Relaxed structures: Ge3SiO8

The amount of Ga in Ge3SiO8 was varied, by putting it in place of one Ge atom (site 1 of 2) in cells of 36 and 24 atoms. In each cell the atoms and the lattice relaxed.

Ge3SiO8 (C2/m), relaxed in r2SCAN+D3(BJ) (VASP):
{"group": "C2/m", "cell": {"a": 8.669, "b": 5.647, "c": 4.352, "beta": 90.17}, "sites": [["Ge", "2b", 0, 0.5, 0], ["Ge", "4f", 0.25, 0.25, 0.5], ["O", "4i", 0.1487, 0.5, 0.313], ["O", "4i", 0.1513, 0, 0.2921], ["O", "8j", 0.0953, 0.2379, 0.8105], ["Si", "2a", 0, 0, 0]]}

Ga substituting for Ge (site 1 of 2) in Ge3SiO8 (C2/m), 11.1% Ga, relaxed in PBE (VASP):
36
Lattice="-4.4048 2.8678 -4.4186 4.444 2.8613 -4.4616 0.026 -5.727 -4.4387" pbc="T T T"
O -1.3 0.001 -10.169
O 0.846 -1.36 -9.681
O 0.869 1.342 -9.719
Si 0.037 -0.018 -8.868
Ge 0.061 2.848 -8.857
O 3.61 -1.495 -8.078
O -0.821 -1.36 -8.024
O -0.812 1.343 -8.043
O -0.787 4.357 -8.022
O -3.085 -2.813 -7.594
O 1.381 -0.003 -7.58
O 1.369 -2.861 -7.488
O -3.086 0.01 -7.466
O 1.35 2.814 -7.504
Ge -2.197 -1.441 -6.656
Ge 2.251 -1.426 -6.672
Ge 2.263 1.444 -6.663
Ge -2.185 1.428 -6.647
O 3.151 -0.008 -5.853
O -1.285 -2.811 -5.815
O -1.303 2.863 -5.831
O -1.316 0.005 -5.739
O 3.15 2.815 -5.725
O 0.853 -4.355 -5.297
O 0.878 -1.341 -5.276
O 0.886 1.362 -5.295
O -3.545 1.497 -5.241
Ge 0.004 -2.845 -4.462
Si 0.028 0.02 -4.451
Ge 0.02 2.865 -4.44
O -0.803 -1.34 -3.6
O -0.78 1.363 -3.638
O 1.365 0.001 -3.15
Ga -2.202 1.434 -2.209
Ge 2.222 1.431 -2.231
Si 0 0 0

Ga substituting for Ge (site 1 of 2) in Ge3SiO8 (C2/m), 11.1% Ga, relaxed in r2SCAN+D3(BJ) (VASP):
36
Lattice="-4.332 2.8348 -4.3465 4.3637 2.8292 -4.3812 0.0212 -5.6622 -4.3627" pbc="T T T"
O -1.281 0.001 -9.993
O 0.851 1.331 -9.559
O 0.83 -1.348 -9.522
Si 0.029 -0.018 -8.717
Ge 0.049 2.817 -8.708
O 3.535 -1.475 -7.928
O -0.819 -1.348 -7.881
O -0.813 1.332 -7.901
O -0.788 4.305 -7.879
O -3.041 -2.78 -7.468
O 1.345 -0.003 -7.452
O 1.335 -2.83 -7.364
O 1.316 2.78 -7.383
O -3.041 0.009 -7.347
Ge 2.205 -1.412 -6.553
Ge 2.219 1.426 -6.553
Ge -2.167 -1.425 -6.537
Ge -2.152 1.413 -6.537
O -1.263 -2.779 -5.707
O 3.094 -0.007 -5.744
O -1.282 2.831 -5.726
O -1.293 0.005 -5.638
O 3.094 2.781 -5.623
O 0.841 -4.303 -5.212
O 0.866 -1.331 -5.19
O 0.872 1.349 -5.21
O -3.482 1.477 -5.162
Ge 0.004 -2.816 -4.382
Si 0.024 0.02 -4.374
Ge 0.016 2.832 -4.364
O -0.777 1.35 -3.569
O -0.798 -1.33 -3.532
O 1.334 0.001 -3.098
Ga -2.166 1.417 -2.173
Ge 2.182 1.415 -2.191
Si 0 0 0

Ga substituting for Ge (site 1 of 2) in Ge3SiO8 (C2/m), 16.7% Ga, relaxed in PBE (VASP):
24
Lattice="0.0071 -5.7378 -0.0016 -4.404 2.8731 -4.413 4.455 2.8622 -4.4705" pbc="T T T"
O -0.775 4.375 -8.016
O 1.348 2.825 -7.517
O -1.292 2.869 -5.834
O -1.309 0 -5.736
O 3.154 2.819 -5.73
O 0.883 1.358 -5.296
O 0.835 -1.36 -5.246
O -3.533 1.512 -5.239
Si 0.029 -0.001 -4.443
Ge 0.025 2.868 -4.442
O 3.591 -1.514 -3.646
O -0.825 -1.36 -3.589
O -0.777 1.357 -3.639
O -3.096 -2.822 -3.155
O 1.35 -2.872 -3.051
O 1.367 -0.002 -3.149
Ge -2.198 -1.432 -2.207
Ge 2.231 -1.438 -2.236
Ga -2.202 1.437 -2.206
Ge 2.228 1.431 -2.235
O -1.29 -2.827 -1.368
O 0.833 -4.378 -0.869
Ge 0.004 -2.869 -0.001
Si 0 0 0

Ga substituting for Ge (site 1 of 2) in Ge3SiO8 (C2/m), 16.7% Ga, relaxed in r2SCAN+D3(BJ) (VASP):
24
Lattice="0.0062 -5.6696 -0.0015 -4.336 2.8384 -4.3439 4.3767 2.8288 -4.3903" pbc="T T T"
O -0.777 4.32 -7.875
O 1.314 2.789 -7.397
O -1.274 2.835 -5.731
O -1.289 0 -5.638
O 3.098 2.784 -5.629
O 0.822 -1.347 -5.165
O 0.868 1.346 -5.212
O -3.474 1.49 -5.162
Si 0.023 -0.001 -4.368
Ge 0.02 2.834 -4.367
O 3.521 -1.493 -3.574
O -0.775 1.344 -3.571
O -0.821 -1.348 -3.524
O -3.051 -2.786 -3.107
O 1.336 -0.002 -3.098
O 1.321 -2.837 -3.005
Ge -2.165 -1.416 -2.173
Ge 2.191 -1.42 -2.196
Ga -2.168 1.419 -2.172
Ge 2.188 1.414 -2.195
O -1.267 -2.791 -1.339
O 0.824 -4.323 -0.86
Ge 0.003 -2.835 -0.001
Si 0 0 0
